Mg4Mo3WN8 (Imm2)

Mg4Mo3WN8 was derived from MgMoN2 (P63/mmc) by replacing 25% of the Mo by W in an ordered pattern.

The geometry is from r2SCAN (VASP, 520 eV cutoff) under symmetry constraints. Single-point runs followed with G0W0@r2SCAN (VASP). Values from PBEsol (VASP) follow a separate relaxation.

Computing times, on virtual CPUs of a shared Intel Xeon server
Method | k-points | One run
r2SCAN (VASP) | 8×8×8 | 4.8 min on 4 CPUs
PBEsol (VASP) | 8×8×8 | 4 min on 2 CPUs
OFR2 (VASP) | 8×8×8 | 2.7 min on 4 CPUs
G0W0@r2SCAN (VASP) | 4×4×4 | 31 min on 16 CPUs
evGW0@PBEsol (VASP) | 3×3×3 | 21 min on 16 CPUs
One run is the wall time to compute the 16-atom cell from scratch, at fixed geometry with those k-points, plus any analysis of its bands, orbitals and charges, which differs between methods.

The G0W0@r2SCAN k-mesh misses a band edge, which was reached by a step of 0.25 eV along the r2SCAN bands. Spin-orbit coupling is left out of the properties listed below, though the crystal holds W.

The crystal is orthorhombic, Imm2 (No. 44), with a = 2.912 Å, b = 21.059 Å, c = 5.044 Å. Its sites are N 4d (0, 0.3113, 0.667), 4d (0, 0.1886, 0.666), 4d (0, 0.0616, 0.331), 4d (0, 0.4383, 0.336); Mg 4d (0, 0.3752, 0.000), 4d (0, 0.1255, 0.000); W 2b (1/2, 0, 0.165); Mo 2a (0, 0, 0.668), 4d (0, 1/4, 1/3). Mg has 6 N at 2.14 to 2.15 Å; Mo has 6 N at 2.12 to 2.14 Å; W has 6 N at 2.11 to 2.12 Å.

At 0 K, the machine-learned potential SevenNet-0 finds no imaginary vibration in a supercell of 64 atoms.

Band gap (eV): r2SCAN gives 0.79, G0W0@r2SCAN gives 1.24, PBEsol gives 0.67
Formation energy (eV/atom): r2SCAN gives −1.116, PBEsol gives −1.090
Volume per atom (Å³): r2SCAN gives 9.67, PBEsol gives 9.58
Harmonic-mean electron mass (m_e): r2SCAN gives 0.609, PBEsol gives 0.593
Harmonic-mean hole mass (m_e): r2SCAN gives 0.41, PBEsol gives 0.40

In r2SCAN the gap is indirect; the valence edge is mainly Mo d and N p; the conduction edge is mainly Mo d. The self-consistent evGW0@PBEsol in the program VASP gives a band gap of 1.33 eV.